Relaxed structures: AuRhS2

In AuRhS2, every Au atom was replaced by Cu or Ag. Each began in the structure of AuRhS2, and the atoms and the lattice relaxed within its symmetry.

AuRhS2 (R-3m), relaxed in HSE06 (our DFT code):
{"group": "R-3m", "cell": {"a": 3.552, "c": 20.793}, "sites": [["Au", "3a", 0, 0, 0], ["Rh", "3b", 0, 0, 0.5], ["S", "6c", 0, 0, 0.1107]]}

AuRhS2 (R-3m), relaxed in rev-vdW-DF2 (VASP):
{"group": "R-3m", "cell": {"a": 3.539, "c": 20.984}, "sites": [["Au", "3a", 0, 0, 0], ["Rh", "3b", 0, 0, 0.5], ["S", "6c", 0, 0, 0.1101]]}

AuRhS2 (R-3m), relaxed in r2SCAN+D3(BJ)-ATM+SOC (our DFT code):
{"group": "R-3m", "cell": {"a": 3.53, "c": 20.85}, "sites": [["Au", "3a", 0, 0, 0], ["Rh", "3b", 0, 0, 0.5], ["S", "6c", 0, 0, 0.1096]]}

AuRhS2 (R-3m), relaxed in r2SCAN-L (VASP):
{"group": "R-3m", "cell": {"a": 3.563, "c": 21.062}, "sites": [["Au", "3a", 0, 0, 0], ["Rh", "3b", 0, 0, 0.5], ["S", "6c", 0, 0, 0.11]]}

AuRhS2 (R-3m), relaxed in HISS (our DFT code):
{"group": "R-3m", "cell": {"a": 3.54, "c": 20.782}, "sites": [["Au", "3a", 0, 0, 0], ["Rh", "3b", 0, 0, 0.5], ["S", "6c", 0, 0, 0.1103]]}

AuRhS2 (R-3m), relaxed in optB88-vdW (SIESTA):
{"group": "R-3m", "cell": {"a": 3.558, "c": 21.31}, "sites": [["Au", "3a", 0, 0, 0], ["Rh", "3b", 0, 0, 0.5], ["S", "6c", 0, 0, 0.11]]}

CuRhS2 (R-3m), relaxed in HSE06 (our DFT code):
{"group": "R-3m", "cell": {"a": 3.554, "c": 19.971}, "sites": [["Cu", "3a", 0, 0, 0], ["Rh", "3b", 0, 0, 0.5], ["S", "6c", 0, 0, 0.1079]]}

CuRhS2 (R-3m), relaxed in PBEsol (our DFT code):
{"group": "R-3m", "cell": {"a": 3.527, "c": 19.754}, "sites": [["Cu", "3a", 0, 0, 0], ["Rh", "3b", 0, 0, 0.5], ["S", "6c", 0, 0, 0.1074]]}

CuRhS2 (R-3m), relaxed in r2SCAN (our DFT code):
{"group": "R-3m", "cell": {"a": 3.55, "c": 19.953}, "sites": [["Cu", "3a", 0, 0, 0], ["Rh", "3b", 0, 0, 0.5], ["S", "6c", 0, 0, 0.1068]]}

CuRhS2 (R-3m), relaxed in rev-vdW-DF2 (VASP):
{"group": "R-3m", "cell": {"a": 3.547, "c": 20.05}, "sites": [["Cu", "3a", 0, 0, 0], ["Rh", "3b", 0, 0, 0.5], ["S", "6c", 0, 0, 0.1071]]}

CuRhS2 (R-3m), relaxed in r2SCAN+D3(BJ)-ATM+SOC (our DFT code):
{"group": "R-3m", "cell": {"a": 3.534, "c": 19.939}, "sites": [["Cu", "3a", 0, 0, 0], ["Rh", "3b", 0, 0, 0.5], ["S", "6c", 0, 0, 0.1065]]}

CuRhS2 (R-3m), relaxed in r2SCAN-L (VASP):
{"group": "R-3m", "cell": {"a": 3.566, "c": 20.045}, "sites": [["Cu", "3a", 0, 0, 0], ["Rh", "3b", 0, 0, 0.5], ["S", "6c", 0, 0, 0.1067]]}

CuRhS2 (R-3m), relaxed in HISS (our DFT code):
{"group": "R-3m", "cell": {"a": 3.542, "c": 19.975}, "sites": [["Cu", "3a", 0, 0, 0], ["Rh", "3b", 0, 0, 0.5], ["S", "6c", 0, 0, 0.1076]]}

CuRhS2 (R-3m), relaxed in optB88-vdW (SIESTA):
{"group": "R-3m", "cell": {"a": 3.566, "c": 20.299}, "sites": [["Cu", "3a", 0, 0, 0], ["Rh", "3b", 0, 0, 0.5], ["S", "6c", 0, 0, 0.1069]]}

AgRhS2 (R-3m), relaxed in PBEsol (our DFT code):
{"group": "R-3m", "cell": {"a": 3.509, "c": 21.142}, "sites": [["Ag", "3a", 0, 0, 0], ["Rh", "3b", 0, 0, 0.5], ["S", "6c", 0, 0, 0.111]]}

AgRhS2 (R-3m), relaxed in r2SCAN (our DFT code):
{"group": "R-3m", "cell": {"a": 3.534, "c": 21.439}, "sites": [["Ag", "3a", 0, 0, 0], ["Rh", "3b", 0, 0, 0.5], ["S", "6c", 0, 0, 0.1107]]}

AgRhS2 (R-3m), relaxed in rev-vdW-DF2 (VASP):
{"group": "R-3m", "cell": {"a": 3.528, "c": 21.464}, "sites": [["Ag", "3a", 0, 0, 0], ["Rh", "3b", 0, 0, 0.5], ["S", "6c", 0, 0, 0.1107]]}

AgRhS2 (R-3m), relaxed in r2SCAN+D3(BJ)-ATM+SOC (our DFT code):
{"group": "R-3m", "cell": {"a": 3.517, "c": 21.411}, "sites": [["Ag", "3a", 0, 0, 0], ["Rh", "3b", 0, 0, 0.5], ["S", "6c", 0, 0, 0.1104]]}

AgRhS2 (R-3m), relaxed in r2SCAN-L (VASP):
{"group": "R-3m", "cell": {"a": 3.547, "c": 21.591}, "sites": [["Ag", "3a", 0, 0, 0], ["Rh", "3b", 0, 0, 0.5], ["S", "6c", 0, 0, 0.1106]]}

AgRhS2 (R-3m), relaxed in HISS (our DFT code):
{"group": "R-3m", "cell": {"a": 3.533, "c": 21.327}, "sites": [["Ag", "3a", 0, 0, 0], ["Rh", "3b", 0, 0, 0.5], ["S", "6c", 0, 0, 0.1112]]}

AgRhS2 (R-3m), relaxed in optB88-vdW (SIESTA):
{"group": "R-3m", "cell": {"a": 3.541, "c": 21.801}, "sites": [["Ag", "3a", 0, 0, 0], ["Rh", "3b", 0, 0, 0.5], ["S", "6c", 0, 0, 0.1105]]}

AgRhS2 (R-3m), held on the lattice of AuRhS2, relaxed in HSE06 (our DFT code):
{"group": "R-3m", "cell": {"a": 3.552, "c": 20.794}, "sites": [["Ag", "3a", 0, 0, 0], ["Rh", "3b", 0, 0, 0.5], ["S", "6c", 0, 0, 0.1118]]}

AgRhS2 (R-3m), held on the lattice of AuRhS2, relaxed in PBEsol (our DFT code):
{"group": "R-3m", "cell": {"a": 3.52, "c": 20.702}, "sites": [["Ag", "3a", 0, 0, 0], ["Rh", "3b", 0, 0, 0.5], ["S", "6c", 0, 0, 0.1113]]}

AgRhS2 (R-3m), held on the lattice of AuRhS2, relaxed in r2SCAN (our DFT code):
{"group": "R-3m", "cell": {"a": 3.548, "c": 20.895}, "sites": [["Ag", "3a", 0, 0, 0], ["Rh", "3b", 0, 0, 0.5], ["S", "6c", 0, 0, 0.1111]]}

AgRhS2 (R-3m), held on the lattice of AuRhS2, relaxed in rev-vdW-DF2 (VASP):
{"group": "R-3m", "cell": {"a": 3.539, "c": 20.984}, "sites": [["Ag", "3a", 0, 0, 0], ["Rh", "3b", 0, 0, 0.5], ["S", "6c", 0, 0, 0.111]]}

AgRhS2 (R-3m), held on the lattice of AuRhS2, relaxed in r2SCAN+D3(BJ)-ATM+SOC (our DFT code):
{"group": "R-3m", "cell": {"a": 3.53, "c": 20.85}, "sites": [["Ag", "3a", 0, 0, 0], ["Rh", "3b", 0, 0, 0.5], ["S", "6c", 0, 0, 0.1108]]}

AgRhS2 (R-3m), held on the lattice of AuRhS2, relaxed in r2SCAN-L (VASP):
{"group": "R-3m", "cell": {"a": 3.563, "c": 21.062}, "sites": [["Ag", "3a", 0, 0, 0], ["Rh", "3b", 0, 0, 0.5], ["S", "6c", 0, 0, 0.111]]}

AgRhS2 (R-3m), held on the lattice of AuRhS2, relaxed in HISS (our DFT code):
{"group": "R-3m", "cell": {"a": 3.54, "c": 20.78}, "sites": [["Ag", "3a", 0, 0, 0], ["Rh", "3b", 0, 0, 0.5], ["S", "6c", 0, 0, 0.1115]]}

AgRhS2 (R-3m), held on the lattice of AuRhS2, relaxed in optB88-vdW (SIESTA):
{"group": "R-3m", "cell": {"a": 3.558, "c": 21.309}, "sites": [["Ag", "3a", 0, 0, 0], ["Rh", "3b", 0, 0, 0.5], ["S", "6c", 0, 0, 0.1108]]}
